Relaxed structures from a DFT study of interstitial Ru in Y3Al5O12 (Ia-3d)

They can include metastable forms and reference structures, such as a clean host or a free molecule. Learned potentials proposed many of the starting structures, and made any amorphous part.

A periodic cell (Al20O48RuY12, charge +3, net moment 1 μB), relaxed in DD-RSH-CAM:
81
Lattice="6.0052 6.0052 -6.0052 6.0052 6.0052 6.0052 6.0052 -6.0052 -6.0052" pbc="T T T"
O 11.602 0.634 -10.271
Al 10.879 -0.905 -9.732
O 13.168 2.314 -8.621
Ru 11.173 1.358 -8.442
O 9.271 1.275 -8.345
Al 12.177 3.232 -7.467
O 8.375 3.406 -7.203
O 7.79 -0.379 -6.572
O 11.467 1.826 -6.514
O 6.613 -4.164 -6.384
O 12.657 4.314 -6.288
Al 9.044 -1.489 -6.046
Y 8.931 1.506 -5.972
Al 9.028 4.52 -6.011
Y 14.911 4.509 -6.049
O 6.614 1.784 -5.68
O 10.269 -0.325 -5.5
O 7.809 5.676 -5.417
O 13.806 6.428 -5.409
O 5.416 4.304 -5.29
O 8.449 -2.62 -4.793
O 14.354 2.591 -4.829
O 9.628 3.359 -4.811
Y 6.094 -2.868 -4.584
Al 6.113 2.876 -4.468
Y 11.994 3.038 -4.469
O 6.332 -0.589 -4.204
O 12.36 0.589 -4.184
O 11.676 5.432 -4.211
O 15.244 4.703 -3.718
O 8.641 1.187 -3.606
O 9.416 7.228 -3.584
O 4.818 2.47 -3.361
O 7.281 3.554 -3.361
O 13.18 8.462 -3.358
Y 7.671 5.915 -3.051
Al 7.492 0.003 -3.01
Y 10.485 -0.004 -2.989
Y 4.482 0.097 -3.031
Al 9.055 2.978 -2.99
Al 14.928 2.967 -3.014
Al 10.572 6.025 -2.998
Y 13.564 5.999 -3.003
O 13.188 3.597 -2.657
O 4.837 -2.587 -2.609
O 10.804 2.379 -2.644
O 8.569 -1.255 -2.415
O 2.623 1.221 -2.415
O 9.444 4.791 -2.42
O 5.616 5.345 -2.123
O 6.36 0.614 -1.806
O 11.685 6.631 -1.795
Y 6.069 2.939 -1.478
Al 11.993 3.02 -1.522
Y 12.018 9.003 -1.522
O 8.46 2.638 -1.206
O 3.585 3.365 -1.246
O 9.608 8.666 -1.21
O 4.238 -0.363 -0.614
O 10.235 0.331 -0.574
O 7.766 6.333 -0.613
O 11.408 4.233 -0.393
Al 12.07 0.104 -0.085
Al 6.01 0.069 0.044
Y 3.043 1.524 -0.014
Al 9.044 1.514 0.026
Y 9.045 4.497 -0.004
Al 12.002 6.005 -0.043
Al 8.989 7.496 -0.026
Al 6.07 5.969 0.127
O 6.583 4.215 0.336
O 5.398 1.815 0.37
O 10.219 6.389 0.573
O 9.6 2.671 1.238
Al 5.984 3.027 1.496
O 8.666 4.82 2.438
O 4.797 3.642 2.64
Al 3.071 3.001 2.975
Al 8.897 3.057 2.993
Al 7.501 6.003 3.027
O 6.359 5.4 4.242

A periodic cell (Al20O48RuY12, charge +2), relaxed in DD-RSH-CAM:
81
Lattice="6.0052 6.0052 -6.0052 6.0052 6.0052 6.0052 6.0052 -6.0052 -6.0052" pbc="T T T"
O 11.616 0.633 -10.343
Al 10.865 -0.85 -9.76
O 13.212 2.348 -8.601
Ru 11.22 1.336 -8.419
O 9.212 1.28 -8.334
Al 12.155 3.191 -7.439
O 8.372 3.427 -7.202
O 7.789 -0.385 -6.563
O 6.625 -4.163 -6.4
O 11.448 1.853 -6.401
O 12.656 4.315 -6.296
Y 14.904 4.506 -6.058
Al 9.041 -1.491 -6.041
Y 8.976 1.51 -6.03
Al 9.029 4.524 -6.007
O 6.612 1.783 -5.687
O 10.275 -0.339 -5.501
O 7.817 5.679 -5.424
O 13.807 6.43 -5.412
O 5.399 4.29 -5.296
O 8.447 -2.624 -4.795
O 14.357 2.589 -4.829
O 9.621 3.371 -4.805
Y 6.066 -2.91 -4.553
Al 6.098 2.868 -4.471
Y 11.981 3.05 -4.468
O 6.335 -0.591 -4.201
O 12.367 0.583 -4.159
O 11.67 5.44 -4.214
O 15.244 4.698 -3.728
O 8.653 1.181 -3.606
O 9.418 7.231 -3.589
O 4.81 2.43 -3.364
O 7.287 3.526 -3.379
O 13.168 8.478 -3.368
Y 7.642 5.926 -3.066
Al 7.497 0.004 -3.012
Y 10.484 -0.003 -2.987
Y 4.49 0.064 -3.015
Al 9.046 2.976 -3
Al 14.935 2.96 -3.019
Al 10.564 6.025 -2.998
Y 13.577 6.011 -2.993
O 13.194 3.596 -2.653
O 4.84 -2.566 -2.597
O 10.802 2.394 -2.637
O 8.585 -1.245 -2.415
O 2.628 1.21 -2.41
O 9.428 4.799 -2.419
O 5.65 5.278 -2.172
O 6.368 0.613 -1.804
O 11.683 6.621 -1.794
Y 6.056 2.972 -1.495
Al 11.998 3.028 -1.517
Y 12.026 9.001 -1.524
O 8.452 2.644 -1.208
O 3.583 3.366 -1.249
O 9.622 8.665 -1.203
O 4.242 -0.357 -0.608
O 10.222 0.332 -0.598
O 7.765 6.346 -0.603
O 11.407 4.227 -0.379
Al 12.067 0.112 -0.083
Al 6.015 0.074 0.038
Y 3.043 1.528 -0.015
Al 9.04 1.516 0.017
Y 9.036 4.499 -0.003
Al 12.009 5.999 -0.033
Al 8.995 7.497 -0.023
Al 6.07 6.013 0.141
O 6.579 4.237 0.334
O 5.401 1.828 0.36
O 10.218 6.382 0.573
O 9.597 2.671 1.225
Al 5.978 3.043 1.489
O 8.668 4.807 2.439
O 4.79 3.644 2.64
Al 3.054 2.999 2.982
Al 8.918 3.02 3
Al 7.508 5.988 3.039
O 6.358 5.394 4.25

A periodic cell (Al20O48RuY12, charge +1, net moment 1 μB), relaxed in DD-RSH-CAM:
81
Lattice="6.0052 6.0052 -6.0052 6.0052 6.0052 6.0052 6.0052 -6.0052 -6.0052" pbc="T T T"
Al 12.001 0.029 -11.973
O 11.733 0.734 -10.233
Al 10.521 0.347 -9.041
O 13.241 2.434 -8.632
O 9.335 1.364 -8.299
Al 12.028 2.99 -7.494
O 8.363 3.425 -7.207
O 7.785 -0.415 -6.681
O 6.58 -4.217 -6.41
O 11.428 1.782 -6.354
O 12.597 4.171 -6.316
Al 9.004 -1.53 -6.111
Y 9.019 1.47 -6.046
Al 8.986 4.493 -5.989
Y 14.897 4.524 -6.013
Al 11.974 5.96 -5.976
O 6.726 1.73 -5.746
O 10.2 -0.411 -5.469
O 13.696 6.439 -5.459
O 5.382 4.095 -5.358
O 7.777 5.631 -5.4
O 8.452 -2.663 -4.869
O 9.602 3.337 -4.806
O 14.336 2.561 -4.737
Y 6.06 -2.98 -4.509
Al 6.325 2.822 -4.484
Y 11.879 3.007 -4.525
O 6.382 -0.632 -4.24
O 12.334 0.491 -4.181
O 11.617 5.412 -4.197
O 15.321 5.393 -3.87
O 8.602 1.185 -3.586
O 9.347 7.2 -3.575
Ru 4.426 3.811 -3.374
O 13.16 8.435 -3.35
O 5.307 1.98 -3.33
O 7.373 3.603 -3.333
Al 2.971 -2.964 -2.967
Y 4.528 -0.1 -2.979
Al 7.496 -0.054 -3.012
Y 10.463 -0.037 -3.002
Al 9.056 2.984 -2.979
Y 7.501 5.962 -2.976
Al 10.491 6.001 -2.98
Y 13.465 6.144 -3.035
Al 9.003 8.989 -2.992
Al 14.506 2.679 -2.911
O 4.819 -2.411 -2.626
O 10.75 2.337 -2.638
O 13.047 3.572 -2.646
O 8.636 -1.245 -2.416
O 9.412 4.771 -2.374
O 2.551 1.037 -2.348
O 5.572 5.551 -1.856
O 11.606 6.614 -1.778
O 6.408 0.417 -1.723
Y 6.246 2.728 -1.47
Al 11.885 2.976 -1.477
Y 11.949 8.996 -1.467
O 3.509 3.336 -1.417
O 8.489 2.593 -1.175
O 9.579 8.656 -1.154
O 4.201 -0.394 -0.564
O 7.788 6.334 -0.583
O 10.209 0.301 -0.541
O 11.369 4.197 -0.348
Y 3.008 1.455 0.048
Y 9.012 4.489 0.027
Al 5.983 5.967 -0.019
Al 12.009 5.971 -0.026
Al 8.991 7.478 0.018
Al 9.025 1.461 0.069
O 6.577 4.16 0.314
O 5.337 1.78 0.369
O 10.216 6.359 0.601
O 9.596 2.602 1.266
Al 5.949 3.002 1.493
O 8.624 4.746 2.397
O 4.762 3.576 2.651
Al 7.427 5.845 3.03
O 6.291 5.323 4.279

A periodic cell (Al20O48RuY12), relaxed in DD-RSH-CAM:
81
Lattice="6.0052 6.0052 -6.0052 6.0052 6.0052 6.0052 6.0052 -6.0052 -6.0052" pbc="T T T"
O 11.488 0.641 -10.348
Al 10.494 0.028 -9.042
Al 9.008 3 -9.004
O 13.273 2.58 -8.648
O 9.362 1.232 -8.431
Al 12.011 3.031 -7.524
O 8.425 3.377 -7.234
O 7.813 -0.336 -6.629
O 6.546 -4.187 -6.465
O 11.434 1.81 -6.387
O 12.596 4.231 -6.38
Al 9.035 -1.459 -6.047
Y 9.001 1.525 -6.025
Al 9.01 4.521 -6.033
Y 15.012 4.519 -6.025
Al 12.013 6.002 -6.003
Al 11.953 0.018 -5.931
O 6.602 1.803 -5.67
O 7.748 5.647 -5.584
O 10.206 -0.319 -5.393
O 13.808 6.384 -5.433
O 8.469 -2.542 -4.82
O 14.42 2.667 -4.805
O 9.587 3.385 -4.813
Y 6.025 -2.934 -4.543
Al 5.984 2.986 -4.53
Y 12.021 3.023 -4.528
O 6.372 -0.558 -4.226
O 12.361 0.609 -4.202
O 11.659 5.429 -4.235
Ru 7.507 6.957 -3.954
O 8.66 1.199 -3.611
O 15.363 4.813 -3.615
O 9.532 7.345 -3.644
O 4.777 2.409 -3.385
O 7.218 3.432 -3.364
O 13.218 8.436 -3.381
Al 9.061 -2.924 -3.026
Y 4.507 0.003 -3.005
Al 7.517 0.004 -3.018
Y 10.51 0.008 -3.011
Al 9.068 2.928 -3.021
Al 15.001 3.03 -3.03
Al 10.527 6.04 -3.031
Y 13.514 6.024 -3.022
O 4.791 -2.396 -2.655
O 10.815 2.391 -2.684
O 13.208 3.626 -2.667
O 8.664 -1.174 -2.403
O 2.639 1.223 -2.445
O 9.555 4.728 -2.381
Y 7.507 5.387 -2.384
O 6.372 0.594 -1.805
O 11.663 6.618 -1.811
O 5.461 5.384 -1.726
Y 5.94 2.882 -1.486
Al 11.986 3.045 -1.544
Y 12.013 9.028 -1.516
O 8.443 2.674 -1.211
O 3.586 3.376 -1.243
O 9.616 8.654 -1.209
O 10.188 0.371 -0.656
O 4.219 -0.346 -0.605
O 11.43 4.245 -0.372
O 7.798 6.366 -0.429
Al 11.96 0.024 -0.078
Y 2.986 1.544 -0.069
Al 9.011 1.512 -0.014
Al 12.026 6.033 -0.027
Al 9.031 7.533 0.017
Y 9.075 4.488 0.121
O 6.573 4.213 0.33
O 5.435 1.792 0.356
O 11.405 10.216 0.353
O 10.239 6.387 0.594
O 9.582 2.647 1.212
Al 6.005 3.017 1.492
O 8.645 4.809 2.41
O 4.828 3.658 2.632
Al 7.498 6.021 2.998
O 6.351 5.406 4.177

A periodic cell (Al20O48RuY12, charge +2), relaxed in HSE06:
81
Lattice="6.0052 6.0052 -6.0052 6.0052 6.0052 6.0052 6.0052 -6.0052 -6.0052" pbc="T T T"
O 11.601 0.456 -10.179
Al 10.44 0.204 -8.855
O 13.211 2.399 -8.679
O 9.29 1.323 -8.345
Al 12.022 3.008 -7.518
O 8.398 3.431 -7.211
O 7.829 -0.413 -6.673
O 11.412 1.758 -6.43
O 12.632 4.19 -6.367
O 6.59 -4.205 -6.347
Y 9.056 1.505 -6.099
Al 9.032 -1.508 -6.015
Al 8.993 4.517 -5.97
Y 15.036 4.51 -6.033
Al 12.007 5.983 -5.97
O 6.73 1.699 -5.782
O 10.213 -0.339 -5.372
O 7.782 5.671 -5.396
O 13.807 6.375 -5.384
O 8.418 -2.623 -4.793
O 9.619 3.335 -4.785
O 14.496 2.663 -4.74
Y 6.015 -2.947 -4.518
Y 12.007 3 -4.528
O 6.371 -0.577 -4.204
O 12.376 0.655 -4.217
O 11.642 5.379 -4.215
Al 6.737 2.15 -4.149
Ru 5.412 4.347 -3.785
O 8.315 1.288 -3.62
O 15.403 4.864 -3.578
O 9.387 7.229 -3.622
O 5.131 2.284 -3.369
O 7.332 3.637 -3.392
O 13.222 8.428 -3.348
Y 4.494 -0.033 -2.957
Y 10.528 -0.006 -2.988
Al 10.522 6.027 -3.017
Y 13.474 6.048 -3.03
Al 9.039 9 -3.006
Al 7.477 -0.135 -2.909
Al 14.901 3.012 -2.943
Al 9.095 3.101 -2.945
Y 7.555 6.087 -2.949
O 4.803 -2.377 -2.639
O 10.772 2.373 -2.65
O 13.182 3.601 -2.646
O 8.689 -1.225 -2.379
O 2.67 1.234 -2.412
O 9.403 4.837 -2.368
O 5.596 5.35 -1.792
O 11.656 6.609 -1.818
O 6.381 0.55 -1.73
Al 11.985 2.984 -1.502
Y 6.057 2.938 -1.372
Y 12 9.013 -1.444
O 8.42 2.671 -1.194
O 3.627 3.349 -1.24
O 9.58 8.619 -1.223
O 4.214 -0.363 -0.572
O 10.21 0.418 -0.642
O 7.797 6.384 -0.574
O 11.406 4.209 -0.376
Al 12.018 0.014 -0.083
Al 12.026 5.96 -0.077
Y 3.007 1.497 0.024
Al 9.011 1.518 0.023
Y 9.022 4.527 0.036
Al 9.045 7.514 0.032
Al 6.027 6.005 0.051
O 11.339 10.271 0.214
O 5.406 1.793 0.419
O 6.607 4.231 0.411
O 10.259 6.367 0.598
O 9.632 2.641 1.244
Al 5.999 3.022 1.553
O 8.643 4.828 2.385
O 4.792 3.633 2.668
Al 8.967 3.079 3.013
Al 7.518 6.046 2.98
O 6.371 5.454 4.166

A periodic cell (Al20O48RuY12, charge +1, atomic moments summing to 1 μB), relaxed in r2SCAN:
81
Lattice="6.0052 6.0052 -6.0052 6.0052 6.0052 6.0052 6.0052 -6.0052 -6.0052" pbc="T T T"
O 11.68 0.619 -10.377
Al 10.527 -0.173 -9.334
O 13.167 2.517 -8.559
O 9.649 1.114 -8.376
Al 11.982 3.361 -7.523
Ru 11.641 0.827 -7.449
O 8.446 3.309 -7.211
O 7.841 -0.358 -6.59
O 6.651 -4.243 -6.418
O 11.107 2.4 -6.326
O 12.738 4.357 -6.326
Al 9.015 -1.534 -5.985
Al 6.011 -0.019 -6.001
Al 9.076 4.459 -6.018
Y 14.986 4.47 -6.016
Al 12.045 6.038 -5.968
Y 8.991 1.514 -5.888
O 6.603 1.753 -5.622
O 7.824 5.59 -5.478
O 10.25 -0.455 -5.279
O 13.809 6.429 -5.342
O 8.405 -2.673 -4.774
O 14.334 2.575 -4.781
O 9.569 3.44 -4.678
Y 6.033 -3.046 -4.505
Al 6 2.957 -4.488
Y 11.989 3.114 -4.451
O 6.389 -0.589 -4.237
O 11.659 5.419 -4.162
O 12.376 0.609 -4.063
O 15.276 4.726 -3.726
O 8.685 1.177 -3.592
O 9.338 7.173 -3.587
O 4.766 2.364 -3.381
O 7.29 3.443 -3.402
O 13.292 8.319 -3.296
Y 7.545 5.767 -3.21
Y 4.497 0.025 -3.057
Al 3.039 -2.981 -2.992
Al 7.519 -0.016 -3.018
Al 9.038 2.961 -2.96
Al 8.999 8.969 -2.982
Y 10.488 -0.003 -2.883
Al 10.504 6 -2.95
Y 13.54 5.989 -2.944
O 4.777 -2.261 -2.729
O 10.809 2.388 -2.599
O 13.243 3.621 -2.592
O 8.648 -1.234 -2.405
O 2.651 1.201 -2.353
O 9.391 4.774 -2.318
O 5.661 4.978 -2.278
O 6.388 0.589 -1.802
O 11.653 6.595 -1.757
Y 6.031 2.895 -1.513
Al 12.032 2.997 -1.484
Y 12.017 8.971 -1.455
O 8.425 2.6 -1.199
O 3.616 3.362 -1.209
O 9.576 8.593 -1.201
O 4.276 -0.412 -0.607
O 10.217 0.337 -0.601
O 7.604 6.341 -0.563
O 11.425 4.2 -0.345
Y 3.026 1.48 -0.001
Al 9.027 1.487 0.022
Y 9.048 4.454 0.001
Al 8.913 7.477 -0.009
O 5.383 1.738 0.392
O 6.668 4.05 0.45
O 11.415 10.205 0.413
Al 6.067 5.693 0.487
O 10.157 6.35 0.565
O 9.628 2.618 1.238
Al 6.032 2.848 1.579
O 8.595 4.785 2.404
O 4.82 3.518 2.671
Al 8.986 8.973 3.007
Al 7.529 5.984 3.114
O 6.375 5.325 4.252
Al 6.036 5.987 5.953

A periodic cell (Al20O48RuY12, charge +1, atomic moments summing to 1 μB), relaxed in r2SCAN:
81
Lattice="6.0052 6.0052 -6.0052 6.0052 6.0052 6.0052 6.0052 -6.0052 -6.0052" pbc="T T T"
O 11.665 1.028 -9.733
O 9.649 -1.114 -9.64
Al 10.527 0.173 -8.682
O 13.295 2.562 -8.608
O 9.271 1.28 -8.284
Al 12.005 3.048 -7.522
O 8.329 3.43 -7.229
O 7.804 -0.424 -6.669
O 6.668 -4.05 -6.455
O 11.415 1.805 -6.418
O 12.609 4.252 -6.388
Y 14.996 4.491 -6.122
Al 9.027 -1.487 -6.028
Y 8.981 1.535 -5.994
Al 8.913 4.534 -5.996
O 6.733 1.648 -5.684
O 10.217 -0.337 -5.404
O 7.604 5.669 -5.443
O 13.846 6.364 -5.42
O 8.425 -2.6 -4.806
O 14.451 2.696 -4.8
O 9.576 3.417 -4.804
Y 12.017 3.039 -4.55
Ru 5.636 5.178 -4.561
Y 6.031 -2.895 -4.492
Al 5.976 2.645 -4.487
O 12.381 0.681 -4.252
O 6.388 -0.589 -4.203
O 11.653 5.415 -4.248
O 9.391 7.236 -3.687
O 8.648 1.234 -3.601
O 7.162 3.488 -3.452
O 13.243 8.389 -3.414
O 4.777 2.26 -3.276
Y 10.488 0.003 -3.123
Al 10.504 6.011 -3.055
Y 13.54 6.021 -3.061
Al 9.038 -2.961 -3.045
Al 7.519 0.016 -2.987
Al 3.038 2.98 -3.013
Al 8.999 3.041 -3.023
Y 4.497 -0.025 -2.949
Y 7.545 6.244 -2.796
O 10.825 2.487 -2.67
O 13.292 3.691 -2.709
O 4.766 -2.364 -2.624
O 8.685 -1.176 -2.413
O 2.59 1.22 -2.404
O 9.338 4.838 -2.418
O 6.389 0.589 -1.768
O 11.659 6.592 -1.843
Al 12.037 3.157 -1.58
O 5.675 5.386 -1.634
Y 11.989 8.897 -1.554
Y 6.032 3.046 -1.5
O 9.568 8.57 -1.327
O 8.405 2.673 -1.231
O 3.623 3.387 -1.238
O 10.25 0.455 -0.727
O 4.152 -0.345 -0.565
Al 12.072 0.312 -0.487
O 7.824 6.42 -0.528
O 11.388 4.267 -0.392
Al 6.011 0.019 -0.004
Al 9.015 1.534 -0.021
Y 3.043 1.551 -0.001
Y 9.032 4.525 0.001
Al 12.045 5.973 -0.038
Al 9.076 7.551 0.013
Al 6.036 6.024 0.052
O 5.42 1.805 0.345
O 11.107 9.61 0.321
O 6.651 4.243 0.413
O 10.282 6.418 0.606
O 9.622 2.643 1.209
Al 6.026 3.009 1.484
O 8.656 4.804 2.353
O 4.804 3.618 2.599
Al 7.529 6.026 2.892
Al 8.986 3.037 2.999
O 6.37 5.397 4.063
